Relaxed structures: Sn5GeSi4

In Sn5GeSi4, one Si atom in 12 (next to 4 Sn) was replaced by B, P or As. All runs used one cell of 30 atoms, in which the atoms and the lattice relaxed.

Sn5GeSi4 (Cm), relaxed in r2SCAN:
{"group": "Cm", "cell": {"a": 7.396, "b": 21.247, "c": 4.265, "beta": 125.18}, "sites": [["Ge", "2a", 0.4651, 0, 0.4652], ["Si", "4b", 0.2555, 0.0968, 0.2555], ["Si", "4b", 0.2577, 0.2965, 0.2576], ["Sn", "2a", 0.2214, 0.5, 0.2215], ["Sn", "4b", 0.0088, 0.1044, 0.5088], ["Sn", "4b", 0.0098, 0.3033, 0.5097]]}

Sn5GeSi4 (Cm), relaxed in PBEsol:
{"group": "Cm", "cell": {"a": 7.371, "b": 21.174, "c": 4.252, "beta": 125.18}, "sites": [["Ge", "2a", 0.4653, 0, 0.4655], ["Si", "4b", 0.2552, 0.0968, 0.2552], ["Si", "4b", 0.2574, 0.2962, 0.2573], ["Sn", "2a", 0.2219, 0.5, 0.2221], ["Sn", "4b", 0.0088, 0.1046, 0.5088], ["Sn", "4b", 0.0099, 0.3035, 0.5099]]}

Sn5GeSi4 (Cm), relaxed in r2SCAN+rVV10:
{"group": "Cm", "cell": {"a": 7.37, "b": 21.174, "c": 4.25, "beta": 125.18}, "sites": [["Ge", "2a", 0.4652, 0, 0.4654], ["Si", "4b", 0.2555, 0.0967, 0.2555], ["Si", "4b", 0.2576, 0.2964, 0.2575], ["Sn", "2a", 0.2216, 0.5, 0.2217], ["Sn", "4b", 0.0087, 0.1044, 0.5087], ["Sn", "4b", 0.0098, 0.3034, 0.5098]]}

Sn5GeSi4 (Cm), relaxed in HSE06:
{"group": "Cm", "cell": {"a": 7.392, "b": 21.218, "c": 4.262, "beta": 125.2}, "sites": [["Ge", "2a", 0.4655, 0, 0.4655], ["Si", "4b", 0.2554, 0.097, 0.2554], ["Si", "4b", 0.2576, 0.2966, 0.2576], ["Sn", "2a", 0.2221, 0.5, 0.222], ["Sn", "4b", 0.0086, 0.1044, 0.5087], ["Sn", "4b", 0.0096, 0.3032, 0.5097]]}

B substituting for Si (next to 4 Sn) in Sn5GeSi4 (Cm), 1 in 12, relaxed in r2SCAN:
30
Lattice="-4.2345 0.0029 -6.0017 -8.425 -0.0029 5.9706 2.1172 10.546 2.9958" pbc="T T T"
Sn -4.223 4.155 -3.077
Si -8.44 2.058 -1.567
Si -4.221 2.051 -1.533
Si -4.169 6.25 -1.544
Sn -4.23 10.525 -1.336
Sn -1.903 6.383 -0.225
Sn -6.331 6.397 -0.073
Sn -10.547 2.218 -0.042
Sn -6.352 2.223 -0.038
Sn -2.104 2.198 -0.039
Ge -6.361 10.526 0.225
Ge -2.107 10.545 0.213
Si -2.077 4.336 1.402
Si -10.513 4.359 1.424
Si -2.076 8.456 1.393
Si -6.366 4.318 1.48
Si -6.365 8.479 1.489
Sn -4.203 4.177 2.903
Sn -4.197 8.306 2.903
Sn 0.011 8.326 2.927
Sn -8.463 8.123 3.04
Sn -8.456 4.39 3.065
Ge -8.441 0.007 3.218
Si -8.413 2.11 4.418
B -8.421 6.272 4.416
Si -4.253 6.25 4.462
Sn -8.417 10.483 4.602
Sn -4.212 10.523 4.629
Sn -6.54 6.389 5.773
Si -6.278 8.451 7.414

B substituting for Si (next to 4 Sn) in Sn5GeSi4 (Cm), 1 in 12, relaxed in PBEsol:
30
Lattice="-4.2198 0.0031 -5.9812 -8.3922 -0.0031 5.9476 2.1099 10.5068 2.9852" pbc="T T T"
Sn -4.207 4.135 -3.07
Si -8.408 2.053 -1.565
Si -4.205 2.045 -1.525
Si -4.15 6.22 -1.536
Sn -4.216 10.482 -1.333
Sn -1.889 6.363 -0.233
Sn -6.306 6.377 -0.076
Sn -10.507 2.217 -0.042
Sn -6.329 2.22 -0.037
Sn -2.094 2.191 -0.036
Ge -6.341 10.485 0.223
Ge -2.099 10.505 0.212
Si -2.068 4.329 1.395
Si -10.468 4.356 1.418
Si -2.066 8.418 1.385
Si -6.346 4.308 1.477
Si -6.344 8.446 1.489
Sn -4.186 4.159 2.888
Sn -4.179 8.265 2.89
Sn 0.013 8.288 2.915
Sn -8.433 8.083 3.03
Sn -8.424 4.38 3.059
Ge -8.411 0.008 3.205
Si -8.379 2.108 4.4
B -8.388 6.247 4.4
Si -4.239 6.219 4.452
Sn -8.385 10.442 4.577
Sn -4.197 10.48 4.604
Sn -6.522 6.371 5.746
Si -6.249 8.415 7.385

B substituting for Si (next to 4 Sn) in Sn5GeSi4 (Cm), 1 in 12, relaxed in r2SCAN+rVV10:
30
Lattice="-4.22 0.003 -5.9811 -8.3942 -0.003 5.9486 2.1099 10.5107 2.9852" pbc="T T T"
Sn -4.209 4.138 -3.067
Si -8.41 2.05 -1.564
Si -4.206 2.043 -1.527
Si -4.154 6.226 -1.538
Sn -4.216 10.489 -1.332
Sn -1.895 6.364 -0.226
Sn -6.308 6.378 -0.074
Sn -10.509 2.213 -0.042
Sn -6.33 2.216 -0.037
Sn -2.095 2.19 -0.038
Ge -6.339 10.491 0.222
Ge -2.1 10.509 0.211
Si -10.473 4.349 1.418
Si -2.069 4.325 1.397
Si -2.068 8.427 1.387
Si -6.344 4.305 1.475
Si -6.343 8.453 1.485
Sn -4.187 4.161 2.891
Sn -4.181 8.275 2.892
Sn 0.012 8.296 2.917
Sn -8.433 8.094 3.028
Sn -8.426 4.374 3.055
Ge -8.411 0.008 3.204
Si -8.381 2.103 4.401
B -8.39 6.25 4.4
Si -4.238 6.226 4.448
Sn -8.387 10.448 4.582
Sn -4.196 10.487 4.609
Sn -6.517 6.371 5.752
Si -6.253 8.423 7.387

B substituting for Si (next to 4 Sn) in Sn5GeSi4 (Cm), 1 in 12, relaxed in HSE06:
30
Lattice="-4.2201 0.0032 -5.9669 -8.4619 -0.0027 5.9822 2.1097 10.5326 2.9782" pbc="T T T"
Sn -4.214 4.153 -3.053
Si -8.456 2.06 -1.529
Si -4.233 2.054 -1.509
Si -4.18 6.245 -1.52
Sn -4.237 10.511 -1.315
Sn -1.899 6.374 -0.222
Sn -6.338 6.387 -0.051
Sn -10.558 2.214 -0.007
Sn -6.358 2.22 -0.015
Sn -2.101 2.194 -0.033
Ge -6.361 10.512 0.243
Ge -2.098 10.532 0.215
Si -2.096 4.332 1.405
Si -2.095 8.439 1.398
Si -6.391 4.313 1.502
Si -10.545 4.351 1.46
Si -6.39 8.463 1.513
Sn -4.217 4.174 2.908
Sn -4.211 8.295 2.906
Sn 0.007 8.316 2.913
Sn -8.476 4.388 3.089
Sn -8.481 8.113 3.062
Ge -8.452 0.006 3.231
Si -8.453 2.11 4.439
B -8.464 6.265 4.436
Si -4.285 6.244 4.464
Sn -8.452 10.471 4.619
Sn -4.237 10.509 4.627
Sn -6.568 6.38 5.775
Si -6.325 8.436 7.418

P substituting for Si (next to 4 Sn) in Sn5GeSi4 (Cm), 1 in 12, relaxed in r2SCAN:
30
Lattice="-4.3148 -0.0107 -6.0822 -8.5268 0.0043 6.0094 2.1628 10.6437 3.0561" pbc="T T T"
Sn -4.307 4.174 -3.102
Ge -4.307 0.005 -2.838
Si -8.557 2.049 -1.593
Si -4.288 2.056 -1.558
Si -4.281 6.302 -1.593
Sn -4.28 10.63 -1.334
Sn -10.694 2.205 -0.109
Sn -6.434 2.221 -0.077
Sn -2.153 2.21 -0.058
Sn -6.424 6.448 -0.092
Sn -2.167 6.453 -0.065
Ge -6.426 10.625 0.208
Si -10.707 4.33 1.406
Si -6.4 4.34 1.44
Si -2.113 4.322 1.451
Si -6.399 8.555 1.463
Si -2.111 8.586 1.471
Sn -8.559 4.181 2.897
Sn -4.262 4.184 2.944
Sn -8.557 8.435 2.929
Sn -4.258 8.416 2.954
Sn 0.006 8.431 2.996
Ge -8.524 0.017 3.199
P -8.535 6.312 4.442
Si -8.527 2.073 4.486
Si -4.237 6.308 4.464
Sn -8.514 10.637 4.711
Sn -4.227 10.636 4.706
Sn -6.365 6.467 5.967
Si -6.388 8.589 7.52

P substituting for Si (next to 4 Sn) in Sn5GeSi4 (Cm), 1 in 12, relaxed in PBEsol:
30
Lattice="-4.3016 -0.0107 -6.0637 -8.494 0.0036 5.9865 2.1567 10.6058 3.0466" pbc="T T T"
Sn -4.294 4.153 -3.093
Ge -4.294 0.006 -2.831
Si -8.525 2.043 -1.591
Si -4.264 6.273 -1.589
Si -4.273 2.049 -1.55
Sn -4.265 10.591 -1.332
Sn -10.653 2.2 -0.112
Sn -6.413 2.217 -0.077
Sn -2.145 2.203 -0.058
Sn -6.401 6.429 -0.095
Sn -2.155 6.433 -0.068
Ge -6.405 10.586 0.205
Si -10.669 4.32 1.4
Si -6.375 4.33 1.435
Si -2.102 4.31 1.446
Si -6.375 8.522 1.457
Si -2.1 8.554 1.465
Sn -8.528 4.166 2.885
Sn -4.245 4.165 2.93
Sn -8.528 8.4 2.915
Sn -4.241 8.379 2.939
Sn 0.005 8.397 2.987
Ge -8.489 0.019 3.184
P -8.501 6.286 4.425
Si -4.22 6.279 4.448
Si -8.493 2.068 4.471
Sn -8.48 10.598 4.69
Sn -4.206 10.595 4.682
Sn -6.345 6.448 5.943
Si -6.365 8.56 7.493

P substituting for Si (next to 4 Sn) in Sn5GeSi4 (Cm), 1 in 12, relaxed in r2SCAN+rVV10:
30
Lattice="-4.2962 -0.013 -6.0552 -8.499 0.005 5.9891 2.1548 10.5858 3.0458" pbc="T T T"
Sn -4.289 4.146 -3.089
Ge -4.288 0.005 -2.827
Si -8.527 2.034 -1.579
Si -4.263 6.262 -1.582
Si -4.271 2.043 -1.548
Sn -4.262 10.569 -1.323
Sn -10.656 2.191 -0.101
Sn -6.409 2.209 -0.072
Sn -2.143 2.198 -0.057
Sn -6.398 6.415 -0.089
Sn -2.159 6.421 -0.064
Ge -6.4 10.565 0.213
Si -10.668 4.31 1.408
Si -6.379 4.319 1.442
Si -2.105 4.302 1.448
Si -6.378 8.507 1.466
Si -2.103 8.54 1.468
Sn -8.532 4.155 2.888
Sn -4.246 4.159 2.933
Sn -8.529 8.385 2.923
Sn -4.242 8.367 2.945
Sn 0.006 8.384 2.983
Ge -8.494 0.02 3.192
P -8.507 6.272 4.431
Si -8.497 2.063 4.473
Si -4.226 6.269 4.454
Sn -8.483 10.575 4.7
Sn -4.213 10.576 4.694
Sn -6.346 6.438 5.949
Si -6.366 8.545 7.497

P substituting for Si (next to 4 Sn) in Sn5GeSi4 (Cm), 1 in 12, relaxed in HSE06:
30
Lattice="-4.2836 -0.0056 -6.0572 -8.5346 0.0032 6.0341 2.1439 10.5934 3.0372" pbc="T T T"
Sn -4.283 4.159 -3.092
Ge -4.285 0.006 -2.821
Si -8.545 2.046 -1.551
Si -4.272 6.277 -1.58
Si -4.28 2.054 -1.543
Sn -4.275 10.588 -1.333
Sn -10.675 2.193 -0.064
Sn -6.418 2.213 -0.053
Sn -2.146 2.205 -0.057
Sn -6.408 6.42 -0.075
Sn -2.163 6.423 -0.058
Ge -6.412 10.581 0.221
Si -10.693 4.307 1.444
Si -6.397 4.324 1.461
Si -2.125 4.305 1.458
Si -6.397 8.515 1.48
Si -2.123 8.543 1.476
Sn -8.55 4.164 2.921
Sn -8.547 8.394 2.948
Sn -4.265 4.164 2.957
Sn -4.261 8.379 2.963
Sn 0.001 8.389 2.977
Ge -8.52 0.019 3.235
Si -8.532 2.078 4.512
P -8.538 6.285 4.472
Si -4.26 6.279 4.476
Sn -8.522 10.58 4.73
Sn -4.252 10.59 4.713
Sn -6.376 6.432 5.987
Si -6.403 8.544 7.529

As substituting for Si (next to 4 Sn) in Sn5GeSi4 (Cm), 1 in 12, relaxed in r2SCAN:
30
Lattice="-4.3161 -0.0113 -6.108 -8.5265 0.0054 6.0332 2.163 10.6679 3.0705" pbc="T T T"
Sn -6.437 -0.005 -4.419
Sn -4.307 4.185 -3.112
Ge -4.307 0.001 -2.851
Si -8.56 2.049 -1.598
Si -4.284 2.057 -1.574
Si -4.287 6.318 -1.597
Sn -10.704 2.208 -0.119
Sn -6.427 2.217 -0.088
Sn -2.153 2.222 -0.063
Sn -6.427 6.462 -0.09
Sn -2.213 6.472 -0.015
Ge -6.418 10.658 0.198
Si -10.707 4.322 1.41
Si -6.391 4.335 1.429
Si -2.122 4.325 1.472
Si -6.391 8.588 1.452
Si -2.121 8.615 1.496
Sn -10.679 0.01 1.658
Sn -6.392 0 1.661
Sn -8.553 4.124 2.867
Sn -8.551 8.514 2.91
Sn -4.271 4.188 2.966
Sn -4.27 8.447 2.979
Sn 0.007 8.452 3.013
Ge -8.532 0.015 3.207
Si -8.53 2.061 4.497
As -8.531 6.319 4.46
Si -4.233 6.325 4.481
Sn -6.318 6.483 6.042
Si -6.386 8.623 7.555

As substituting for Si (next to 4 Sn) in Sn5GeSi4 (Cm), 1 in 12, relaxed in PBEsol:
30
Lattice="-4.3033 -0.0097 -6.0842 -8.5003 0.0051 6.009 2.1555 10.6322 3.0566" pbc="T T T"
Sn -6.42 -0.003 -4.404
Sn -4.296 4.167 -3.1
Ge -4.297 0.002 -2.842
Si -8.532 2.044 -1.592
Si -4.271 2.051 -1.566
Si -4.275 6.293 -1.59
Sn -10.668 2.207 -0.119
Sn -6.407 2.215 -0.087
Sn -2.146 2.218 -0.063
Sn -6.408 6.445 -0.091
Sn -2.206 6.454 -0.017
Ge -6.402 10.623 0.194
Si -10.676 4.315 1.405
Si -6.371 4.327 1.424
Si -6.373 8.559 1.446
Si -2.115 4.315 1.466
Si -2.115 8.587 1.489
Sn -10.647 0.013 1.65
Sn -6.372 -0.001 1.649
Sn -8.527 4.108 2.856
Sn -8.527 8.483 2.896
Sn -4.257 4.169 2.952
Sn -4.258 8.414 2.964
Sn 0.004 8.42 3.002
Ge -8.505 0.015 3.192
As -8.504 6.296 4.443
Si -8.502 2.055 4.481
Si -4.217 6.298 4.461
Sn -6.297 6.464 6.012
Si -6.371 8.593 7.523

As substituting for Si (next to 4 Sn) in Sn5GeSi4 (Cm), 1 in 12, relaxed in r2SCAN+rVV10:
30
Lattice="-4.2974 -0.0131 -6.0866 -8.4906 0.0059 6.0127 2.1548 10.6215 3.0622" pbc="T T T"
Sn -6.408 -0.007 -4.404
Sn -4.288 4.162 -3.101
Ge -4.287 0.001 -2.843
Si -8.524 2.037 -1.59
Si -4.266 2.045 -1.568
Si -4.266 6.286 -1.59
Sn -10.659 2.197 -0.116
Sn -6.399 2.208 -0.086
Sn -2.144 2.213 -0.062
Sn -6.398 6.435 -0.089
Sn -2.202 6.447 -0.014
Ge -6.388 10.61 0.2
Si -10.662 4.305 1.407
Si -6.363 4.319 1.426
Si -2.112 4.309 1.467
Si -6.364 8.549 1.451
Si -2.112 8.579 1.492
Sn -10.631 0.007 1.653
Sn -6.364 -0.001 1.656
Sn -8.519 4.103 2.856
Sn -8.515 8.473 2.902
Sn -4.252 4.167 2.956
Sn -4.251 8.408 2.971
Sn 0.007 8.415 3.004
Ge -8.494 0.016 3.198
As -8.495 6.287 4.446
Si -8.493 2.052 4.482
Si -4.217 6.294 4.469
Sn -6.294 6.46 6.025
Si -6.358 8.588 7.532

As substituting for Si (next to 4 Sn) in Sn5GeSi4 (Cm), 1 in 12, relaxed in HSE06:
30
Lattice="-4.2879 -0.0055 -6.075 -8.5445 0.0046 6.0526 2.1448 10.6265 3.0467" pbc="T T T"
Sn -6.42 0.004 -4.392
Sn -4.287 4.175 -3.097
Ge -8.558 -0.003 -2.837
Ge -4.289 0.002 -2.831
Si -8.557 2.049 -1.552
Si -4.281 2.057 -1.556
Si -4.285 6.299 -1.58
Sn -10.696 2.201 -0.072
Sn -6.417 2.213 -0.063
Sn -2.147 2.22 -0.061
Sn -6.418 6.44 -0.073
Sn -2.214 6.448 -0.008
Si -10.705 4.304 1.447
Si -6.395 4.324 1.45
Si -2.138 4.312 1.477
Si -6.397 8.556 1.469
Si -2.136 8.581 1.499
Sn -10.682 0.006 1.694
Sn -6.408 0.005 1.686
Sn -8.552 4.109 2.889
Sn -8.548 8.481 2.929
Sn -4.278 4.172 2.977
Sn -4.277 8.417 2.985
Sn 0.001 8.417 2.992
Ge -8.54 0.013 3.239
Si -8.546 2.067 4.517
As -8.545 6.297 4.488
Si -4.26 6.302 4.488
Sn -6.333 6.453 6.053
Si -6.411 8.583 7.557
